Crystal record: Pt3Zn3Sb2 (Pmm2)

The starting structure is that of Ag3Sn (Pmmn), with Ag replaced by equal parts of Pt and Zn and Sn replaced by Sb in one ordered arrangement.

How was it computed?
VASP relaxed the cell in PBEsol, with PBE PAW potentials (Zn, Sb, Pt), a 450 eV cutoff, Gaussian smearing of 0.1 eV. A copy was also relaxed with the machine-learned potential PET-OMAD-S.

Computing times, on virtual CPUs of a shared server
Method | k-points | One run
PBEsol (VASP) | 8×6×8 | 2.8 min on 2 CPUs
r2SCAN (VASP) | 8×6×8 | 8.1 min on 8 CPUs
PET-OMAD-S | n/a | under 1 s on 1 CPU
One run is the wall time to compute the 8-atom cell from scratch, at fixed geometry with those k-points, plus any analysis of its bands, orbitals and charges, which differs between methods.

A machine-learned potential finds that this structure, once disturbed, distorts and gains at least 90 meV per atom. The density of states is a broadened average over interpolated bands, and can be 20% or more from the value at the Fermi level itself. The k-mesh alone can make changes of about 3% in the density of states, so its trend here is hardly resolved.

What does the calculation predict?
Property | PBEsol | PET-OMAD-S
Formation energy (eV/atom) | −0.184 | −0.174
Volume per atom (Å³) | 16.94 | 16.88
Density of states at E_F (states/eV per atom) | 0.39 | n/a

It has no band gap in PBEsol. Local-orbital optB88-vdW in the program CP2K disagrees on the volume per atom, giving 18.84 Å³.

What is known of its stability?
At 0 K, PET-OMAD-S finds almost no stiffness against one strain.

Where are the atoms?
The crystal is orthorhombic (Pmm2). Its primitive cell in POSCAR format:
Pt3Zn3Sb2
1.0
4.8423 0 0
0 6.1655 0
0 0 4.5386
Zn Sb Pt
3 2 3
Direct
0 0.5 0.345
0.5 0.2196 0.124
0.5 0.7804 0.124
0 0 0.3679
0.5 0.5 0.6595
0.5 0 0.6219
0 0.264 0.8789
0 0.736 0.8789